Relaxed structures: TiGeSi

In TiGeSi, every Ti atom was replaced by Mo, Ta or W. Each began in the structure of TiGeSi, and the atoms and the lattice relaxed within its symmetry.

TiGeSi (F222), relaxed in TM (VASP):
{"group": "F222", "cell": {"a": 4.861, "b": 8.333, "c": 8.64}, "sites": [["Ge", "8i", 0.25, 0.0872, 0.25], ["Si", "8f", 0, 0.1644, 0], ["Ti", "4b", 0, 0, 0.5], ["Ti", "4d", 0.25, 0.25, 0.75]]}

TiGeSi (F222), relaxed in LAK (VASP):
{"group": "F222", "cell": {"a": 4.926, "b": 8.472, "c": 8.708}, "sites": [["Ge", "8i", 0.25, 0.0862, 0.25], ["Si", "8f", 0, 0.1642, 0], ["Ti", "4b", 0, 0, 0.5], ["Ti", "4d", 0.25, 0.25, 0.75]]}

MoGeSi (F222), relaxed in PBEsol (our DFT code):
{"group": "F222", "cell": {"a": 4.673, "b": 8.177, "c": 8.827}, "sites": [["Ge", "8i", 0.25, 0.0864, 0.25], ["Mo", "4b", 0, 0, 0.5], ["Mo", "4d", 0.25, 0.25, 0.75], ["Si", "8f", 0, 0.1653, 0]]}

MoGeSi (F222), relaxed in TM (VASP):
{"group": "F222", "cell": {"a": 4.671, "b": 8.153, "c": 8.847}, "sites": [["Ge", "8i", 0.25, 0.0876, 0.25], ["Mo", "4b", 0, 0, 0.5], ["Mo", "4d", 0.25, 0.25, 0.75], ["Si", "8f", 0, 0.1649, 0]]}

MoGeSi (F222), relaxed in LAK (VASP):
{"group": "F222", "cell": {"a": 4.718, "b": 8.352, "c": 8.852}, "sites": [["Ge", "8i", 0.25, 0.0877, 0.25], ["Mo", "4b", 0, 0, 0.5], ["Mo", "4d", 0.25, 0.25, 0.75], ["Si", "8f", 0, 0.1645, 0]]}

TaGeSi (F222), relaxed in TM (VASP):
{"group": "F222", "cell": {"a": 4.853, "b": 8.525, "c": 8.739}, "sites": [["Ge", "8i", 0.25, 0.0937, 0.25], ["Si", "8f", 0, 0.1533, 0], ["Ta", "4b", 0, 0, 0.5], ["Ta", "4d", 0.25, 0.25, 0.75]]}

TaGeSi (F222), relaxed in LAK (VASP):
{"group": "F222", "cell": {"a": 4.897, "b": 8.751, "c": 8.84}, "sites": [["Ge", "8h", 0.25, 0.25, 0.5989], ["Si", "8g", 0, 0, 0.1474], ["Ta", "4b", 0, 0, 0.5], ["Ta", "4c", 0.25, 0.25, 0.25]]}

WGeSi (F222), unstable to distortion according to a learned potential, relaxed in PBEsol (our DFT code):
{"group": "F222", "cell": {"a": 4.661, "b": 8.073, "c": 9.019}, "sites": [["Ge", "8i", 0.25, 0.0864, 0.25], ["Si", "8f", 0, 0.165, 0], ["W", "4b", 0, 0, 0.5], ["W", "4d", 0.25, 0.25, 0.75]]}

WGeSi (F222), unstable to distortion according to a learned potential, relaxed in TM (VASP):
{"group": "F222", "cell": {"a": 4.657, "b": 8.061, "c": 9.012}, "sites": [["Ge", "8i", 0.25, 0.0878, 0.25], ["Si", "8f", 0, 0.1646, 0], ["W", "4b", 0, 0, 0.5], ["W", "4d", 0.25, 0.25, 0.75]]}

WGeSi (F222), unstable to distortion according to a learned potential, relaxed in LAK (VASP):
{"group": "F222", "cell": {"a": 4.655, "b": 8.053, "c": 9.211}, "sites": [["Ge", "8i", 0.25, 0.0856, 0.25], ["Si", "8f", 0, 0.1669, 0], ["W", "4b", 0, 0, 0.5], ["W", "4d", 0.25, 0.25, 0.75]]}

MoGeSi (F222), held on the lattice of TiGeSi, relaxed in r2SCAN (our DFT code):
{"group": "F222", "cell": {"a": 4.903, "b": 8.433, "c": 8.643}, "sites": [["Ge", "8i", 0.25, 0.086, 0.25], ["Mo", "4b", 0, 0, 0.5], ["Mo", "4d", 0.25, 0.25, 0.75], ["Si", "8f", 0, 0.1664, 0]]}

MoGeSi (F222), held on the lattice of TiGeSi, relaxed in PBEsol (our DFT code):
{"group": "F222", "cell": {"a": 4.875, "b": 8.36, "c": 8.618}, "sites": [["Ge", "8i", 0.25, 0.0854, 0.25], ["Mo", "4b", 0, 0, 0.5], ["Mo", "4d", 0.25, 0.25, 0.75], ["Si", "8f", 0, 0.1667, 0]]}

MoGeSi (F222), held on the lattice of TiGeSi, relaxed in TM (VASP):
{"group": "F222", "cell": {"a": 4.862, "b": 8.339, "c": 8.637}, "sites": [["Ge", "8i", 0.25, 0.087, 0.25], ["Mo", "4b", 0, 0, 0.5], ["Mo", "4d", 0.25, 0.25, 0.75], ["Si", "8f", 0, 0.1653, 0]]}

MoGeSi (F222), held on the lattice of TiGeSi, relaxed in LAK (VASP):
{"group": "F222", "cell": {"a": 4.926, "b": 8.472, "c": 8.708}, "sites": [["Ge", "8i", 0.25, 0.0865, 0.25], ["Mo", "4b", 0, 0, 0.5], ["Mo", "4d", 0.25, 0.25, 0.75], ["Si", "8f", 0, 0.166, 0]]}
